Relaxed structures: Sn4SSeTe2

Hydrostatic pressure was applied to Sn4SSeTe2. The atoms and the lattice relaxed at each pressure.

Sn4SSeTe2 (R-3m), relaxed in AM05 (VASP):
{"group": "R-3m", "cell": {"a": 4.305, "c": 41.884}, "sites": [["S", "3b", 0, 0, 0.5], ["Se", "3a", 0, 0, 0], ["Sn", "6c", 0, 0, 0.1306], ["Sn", "6c", 0, 0, 0.373], ["Te", "6c", 0, 0, 0.2482]]}

Sn4SSeTe2 (R-3m), relaxed in vdW-DF2 (VASP):
{"group": "R-3m", "cell": {"a": 4.541, "c": 44.461}, "sites": [["S", "3b", 0, 0, 0.5], ["Se", "3a", 0, 0, 0], ["Sn", "6c", 0, 0, 0.13], ["Sn", "6c", 0, 0, 0.3732], ["Te", "6c", 0, 0, 0.2484]]}

Sn4SSeTe2 (R-3m), relaxed in HSE06 (our DFT code):
{"group": "R-3m", "cell": {"a": 4.334, "c": 42.451}, "sites": [["S", "3b", 0, 0, 0.5], ["Se", "3a", 0, 0, 0], ["Sn", "6c", 0, 0, 0.1302], ["Sn", "6c", 0, 0, 0.3731], ["Te", "6c", 0, 0, 0.2483]]}

Sn4SSeTe2 (R-3m), at 1.5 GPa, relaxed in r2SCAN (our DFT code):
{"group": "R-3m", "cell": {"a": 4.31, "c": 41.895}, "sites": [["S", "3b", 0, 0, 0.5], ["Se", "3a", 0, 0, 0], ["Sn", "6c", 0, 0, 0.1304], ["Sn", "6c", 0, 0, 0.3731], ["Te", "6c", 0, 0, 0.2482]]}

Sn4SSeTe2 (R-3m), at 1.5 GPa, relaxed in PBEsol (our DFT code):
{"group": "R-3m", "cell": {"a": 4.261, "c": 41.316}, "sites": [["S", "3b", 0, 0, 0.5], ["Se", "3a", 0, 0, 0], ["Sn", "6c", 0, 0, 0.1308], ["Sn", "6c", 0, 0, 0.373], ["Te", "6c", 0, 0, 0.2481]]}

Sn4SSeTe2 (R-3m), at 1.5 GPa, relaxed in AM05 (VASP):
{"group": "R-3m", "cell": {"a": 4.267, "c": 41.421}, "sites": [["S", "3b", 0, 0, 0.5], ["Se", "3a", 0, 0, 0], ["Sn", "6c", 0, 0, 0.1307], ["Sn", "6c", 0, 0, 0.373], ["Te", "6c", 0, 0, 0.2481]]}

Sn4SSeTe2 (R-3m), at 1.5 GPa, relaxed in HSE06 (our DFT code):
{"group": "R-3m", "cell": {"a": 4.299, "c": 41.845}, "sites": [["S", "3b", 0, 0, 0.5], ["Se", "3a", 0, 0, 0], ["Sn", "6c", 0, 0, 0.1304], ["Sn", "6c", 0, 0, 0.3731], ["Te", "6c", 0, 0, 0.2482]]}

Sn4SSeTe2 (R-3m), at 1.5 GPa, relaxed in LDA (CP2K):
{"group": "R-3m", "cell": {"a": 4.234, "c": 41.051}, "sites": [["S", "3b", 0, 0, 0.5], ["Se", "3a", 0, 0, 0], ["Sn", "6c", 0, 0, 0.1306], ["Sn", "6c", 0, 0, 0.373], ["Te", "6c", 0, 0, 0.2481]]}

Sn4SSeTe2 (R-3m), at 3 GPa, relaxed in r2SCAN (our DFT code):
{"group": "R-3m", "cell": {"a": 4.276, "c": 41.481}, "sites": [["S", "3b", 0, 0, 0.5], ["Se", "3a", 0, 0, 0], ["Sn", "6c", 0, 0, 0.1305], ["Sn", "6c", 0, 0, 0.3731], ["Te", "6c", 0, 0, 0.2482]]}

Sn4SSeTe2 (R-3m), at 3 GPa, relaxed in PBEsol (our DFT code):
{"group": "R-3m", "cell": {"a": 4.23, "c": 40.91}, "sites": [["S", "3b", 0, 0, 0.5], ["Se", "3a", 0, 0, 0], ["Sn", "6c", 0, 0, 0.1309], ["Sn", "6c", 0, 0, 0.373], ["Te", "6c", 0, 0, 0.248]]}

Sn4SSeTe2 (R-3m), at 3 GPa, relaxed in AM05 (VASP):
{"group": "R-3m", "cell": {"a": 4.235, "c": 40.984}, "sites": [["S", "3b", 0, 0, 0.5], ["Se", "3a", 0, 0, 0], ["Sn", "6c", 0, 0, 0.1308], ["Sn", "6c", 0, 0, 0.373], ["Te", "6c", 0, 0, 0.248]]}

Sn4SSeTe2 (R-3m), at 3 GPa, relaxed in HSE06 (our DFT code):
{"group": "R-3m", "cell": {"a": 4.265, "c": 41.43}, "sites": [["S", "3b", 0, 0, 0.5], ["Se", "3a", 0, 0, 0], ["Sn", "6c", 0, 0, 0.1305], ["Sn", "6c", 0, 0, 0.3731], ["Te", "6c", 0, 0, 0.2482]]}

Sn4SSeTe2 (R-3m), at 3 GPa, relaxed in LDA (CP2K):
{"group": "R-3m", "cell": {"a": 4.204, "c": 40.677}, "sites": [["S", "3b", 0, 0, 0.5], ["Se", "3a", 0, 0, 0], ["Sn", "6c", 0, 0, 0.1307], ["Sn", "6c", 0, 0, 0.373], ["Te", "6c", 0, 0, 0.2481]]}

Sn4SSeTe2 (R-3m), at 6 GPa, relaxed in r2SCAN (our DFT code):
{"group": "R-3m", "cell": {"a": 4.219, "c": 40.741}, "sites": [["S", "3b", 0, 0, 0.5], ["Se", "3a", 0, 0, 0], ["Sn", "6c", 0, 0, 0.1307], ["Sn", "6c", 0, 0, 0.373], ["Te", "6c", 0, 0, 0.2481]]}

Sn4SSeTe2 (R-3m), at 6 GPa, relaxed in PBEsol (our DFT code):
{"group": "R-3m", "cell": {"a": 4.178, "c": 40.178}, "sites": [["S", "3b", 0, 0, 0.5], ["Se", "3a", 0, 0, 0], ["Sn", "6c", 0, 0, 0.1311], ["Sn", "6c", 0, 0, 0.373], ["Te", "6c", 0, 0, 0.2479]]}

Sn4SSeTe2 (R-3m), at 6 GPa, relaxed in AM05 (VASP):
{"group": "R-3m", "cell": {"a": 4.181, "c": 40.221}, "sites": [["S", "3b", 0, 0, 0.5], ["Se", "3a", 0, 0, 0], ["Sn", "6c", 0, 0, 0.1311], ["Sn", "6c", 0, 0, 0.373], ["Te", "6c", 0, 0, 0.2479]]}

Sn4SSeTe2 (R-3m), at 6 GPa, relaxed in vdW-DF2 (VASP):
{"group": "R-3m", "cell": {"a": 4.361, "c": 42.554}, "sites": [["S", "3b", 0, 0, 0.5], ["Se", "3a", 0, 0, 0], ["Sn", "6c", 0, 0, 0.1303], ["Sn", "6c", 0, 0, 0.3731], ["Te", "6c", 0, 0, 0.2483]]}

Sn4SSeTe2 (R-3m), at 6 GPa, relaxed in HSE06 (our DFT code):
{"group": "R-3m", "cell": {"a": 4.208, "c": 40.7}, "sites": [["S", "3b", 0, 0, 0.5], ["Se", "3a", 0, 0, 0], ["Sn", "6c", 0, 0, 0.1307], ["Sn", "6c", 0, 0, 0.3731], ["Te", "6c", 0, 0, 0.2481]]}

Sn4SSeTe2 (R-3m), at 6 GPa, relaxed in LDA (CP2K):
{"group": "R-3m", "cell": {"a": 4.153, "c": 39.998}, "sites": [["S", "3b", 0, 0, 0.5], ["Se", "3a", 0, 0, 0], ["Sn", "6c", 0, 0, 0.1309], ["Sn", "6c", 0, 0, 0.3729], ["Te", "6c", 0, 0, 0.248]]}
